Relaxed structures: TaW2ReS8

A uniaxial stress strained TaW2ReS8 along [001]. Positive strain is tensile. Indices refer to the conventional cell of the ordered crystal (Cm). The atoms and the rest of the lattice relaxed, so that the only stress is the imposed one.

TaW2ReS8 (Cm), relaxed in rev-vdW-DF2 (VASP):
{"group": "Cm", "cell": {"a": 24.611, "b": 3.227, "c": 5.551, "beta": 102.97}, "sites": [["Re", "2a", 0.1251, 0, 0.7863], ["S", "2a", 0.0597, 0, 0.3945], ["S", "2a", 0.0617, 0.5, 0.8936], ["S", "2a", 0.1883, 0.5, 0.0192], ["S", "2a", 0.1904, 0, 0.5249], ["S", "2a", 0.3089, 0, 0.9724], ["S", "2a", 0.3096, 0.5, 0.4806], ["S", "2a", 0.4402, 0.5, 0.611], ["S", "2a", 0.4411, 0, 0.1034], ["Ta", "2a", 0.375, 0.5, 0.2067], ["W", "2a", 0.125, 0.5, 0.2985], ["W", "2a", 0.3749, 0, 0.709]]}

TaW2ReS8 (Cm), -1% uniaxial strain along [001], relaxed in r2SCAN+D3(BJ) (VASP):
{"group": "Cm", "cell": {"a": 24.661, "b": 3.247, "c": 5.494, "beta": 102.82}, "sites": [["Re", "2a", 0.125, 0, 0.7869], ["S", "2a", 0.0607, 0, 0.394], ["S", "2a", 0.0627, 0.5, 0.8922], ["S", "2a", 0.1873, 0.5, 0.016], ["S", "2a", 0.1894, 0, 0.5223], ["S", "2a", 0.3097, 0, 0.9752], ["S", "2a", 0.3105, 0.5, 0.4832], ["S", "2a", 0.4394, 0.5, 0.612], ["S", "2a", 0.4403, 0, 0.1047], ["Ta", "2a", 0.375, 0.5, 0.2069], ["W", "2a", 0.125, 0.5, 0.2967], ["W", "2a", 0.3749, 0, 0.71]]}

TaW2ReS8 (Cm), -1% uniaxial strain along [001], relaxed in rev-vdW-DF2 (VASP):
{"group": "Cm", "cell": {"a": 24.619, "b": 3.237, "c": 5.495, "beta": 102.84}, "sites": [["Re", "2a", 0.1251, 0, 0.7863], ["S", "2a", 0.0596, 0, 0.3931], ["S", "2a", 0.0615, 0.5, 0.8921], ["S", "2a", 0.1885, 0.5, 0.0181], ["S", "2a", 0.1906, 0, 0.5238], ["S", "2a", 0.3088, 0, 0.9737], ["S", "2a", 0.3095, 0.5, 0.4816], ["S", "2a", 0.4403, 0.5, 0.6123], ["S", "2a", 0.4413, 0, 0.1049], ["Ta", "2a", 0.375, 0.5, 0.207], ["W", "2a", 0.125, 0.5, 0.2978], ["W", "2a", 0.3749, 0, 0.7094]]}

TaW2ReS8 (Cm), +1% uniaxial strain along [001], relaxed in r2SCAN+D3(BJ) (VASP):
{"group": "Cm", "cell": {"a": 24.654, "b": 3.226, "c": 5.605, "beta": 103.09}, "sites": [["Re", "2a", 0.125, 0, 0.7872], ["S", "2a", 0.0609, 0, 0.397], ["S", "2a", 0.063, 0.5, 0.8953], ["S", "2a", 0.187, 0.5, 0.0187], ["S", "2a", 0.1892, 0, 0.5248], ["S", "2a", 0.3099, 0, 0.9724], ["S", "2a", 0.3107, 0.5, 0.4808], ["S", "2a", 0.4391, 0.5, 0.6091], ["S", "2a", 0.4402, 0, 0.1015], ["Ta", "2a", 0.375, 0.5, 0.2058], ["W", "2a", 0.125, 0.5, 0.2984], ["W", "2a", 0.3749, 0, 0.7091]]}

TaW2ReS8 (Cm), +1% uniaxial strain along [001], relaxed in rev-vdW-DF2 (VASP):
{"group": "Cm", "cell": {"a": 24.606, "b": 3.218, "c": 5.606, "beta": 103.11}, "sites": [["Re", "2a", 0.1251, 0, 0.7864], ["S", "2a", 0.0598, 0, 0.396], ["S", "2a", 0.0619, 0.5, 0.8951], ["S", "2a", 0.1881, 0.5, 0.0206], ["S", "2a", 0.1903, 0, 0.5262], ["S", "2a", 0.309, 0, 0.971], ["S", "2a", 0.3098, 0.5, 0.4794], ["S", "2a", 0.4401, 0.5, 0.6095], ["S", "2a", 0.441, 0, 0.1017], ["Ta", "2a", 0.375, 0.5, 0.2061], ["W", "2a", 0.125, 0.5, 0.2994], ["W", "2a", 0.3749, 0, 0.7085]]}

TaW2ReS8 (Cm), +2% uniaxial strain along [001], relaxed in r2SCAN+D3(BJ) (VASP):
{"group": "Cm", "cell": {"a": 24.661, "b": 3.216, "c": 5.661, "beta": 103.21}, "sites": [["Re", "2a", 0.375, 0.5, 0.2129], ["S", "2a", 0.06, 0.5, 0.9001], ["S", "2a", 0.061, 0, 0.3923], ["S", "2a", 0.1891, 0, 0.5203], ["S", "2a", 0.19, 0.5, 0.0289], ["S", "2a", 0.3109, 0.5, 0.4741], ["S", "2a", 0.3131, 0, 0.9801], ["S", "2a", 0.4369, 0, 0.1031], ["S", "2a", 0.439, 0.5, 0.6016], ["Ta", "2a", 0.125, 0, 0.7947], ["W", "2a", 0.1251, 0.5, 0.2914], ["W", "2a", 0.375, 0, 0.7006]]}

TaW2ReS8 (Cm), +2% uniaxial strain along [001], relaxed in rev-vdW-DF2 (VASP):
{"group": "Cm", "cell": {"a": 24.607, "b": 3.209, "c": 5.662, "beta": 103.24}, "sites": [["Re", "2a", 0.3749, 0.5, 0.2137], ["S", "2a", 0.0591, 0.5, 0.8998], ["S", "2a", 0.0601, 0, 0.3917], ["S", "2a", 0.19, 0, 0.5217], ["S", "2a", 0.1908, 0.5, 0.0302], ["S", "2a", 0.3098, 0.5, 0.4727], ["S", "2a", 0.3121, 0, 0.9783], ["S", "2a", 0.438, 0, 0.1034], ["S", "2a", 0.4401, 0.5, 0.6027], ["Ta", "2a", 0.125, 0, 0.7943], ["W", "2a", 0.1251, 0.5, 0.2918], ["W", "2a", 0.375, 0, 0.6997]]}

TaW2ReS8 (Cm), +2% uniaxial strain along [001], other dimensions held, relaxed in r2SCAN+D3(BJ) (VASP):
{"group": "Cm", "cell": {"a": 24.678, "b": 3.236, "c": 5.661, "beta": 103.2}, "sites": [["Re", "2a", 0.125, 0, 0.7876], ["S", "2a", 0.0613, 0, 0.398], ["S", "2a", 0.0633, 0.5, 0.8961], ["S", "2a", 0.1867, 0.5, 0.0188], ["S", "2a", 0.1888, 0, 0.525], ["S", "2a", 0.3102, 0, 0.972], ["S", "2a", 0.3111, 0.5, 0.4807], ["S", "2a", 0.4388, 0.5, 0.6083], ["S", "2a", 0.4398, 0, 0.1005], ["Ta", "2a", 0.375, 0.5, 0.2054], ["W", "2a", 0.125, 0.5, 0.2985], ["W", "2a", 0.3749, 0, 0.7091]]}

TaW2ReS8 (Cm), +2% uniaxial strain along [001], other dimensions held, relaxed in rev-vdW-DF2 (VASP):
{"group": "Cm", "cell": {"a": 24.635, "b": 3.227, "c": 5.662, "beta": 103.22}, "sites": [["Re", "2a", 0.125, 0, 0.7867], ["S", "2a", 0.0602, 0, 0.3971], ["S", "2a", 0.0623, 0.5, 0.896], ["S", "2a", 0.1877, 0.5, 0.0205], ["S", "2a", 0.1899, 0, 0.5264], ["S", "2a", 0.3094, 0, 0.9707], ["S", "2a", 0.3102, 0.5, 0.4793], ["S", "2a", 0.4397, 0.5, 0.6087], ["S", "2a", 0.4407, 0, 0.1007], ["Ta", "2a", 0.375, 0.5, 0.2059], ["W", "2a", 0.125, 0.5, 0.2995], ["W", "2a", 0.3749, 0, 0.7085]]}
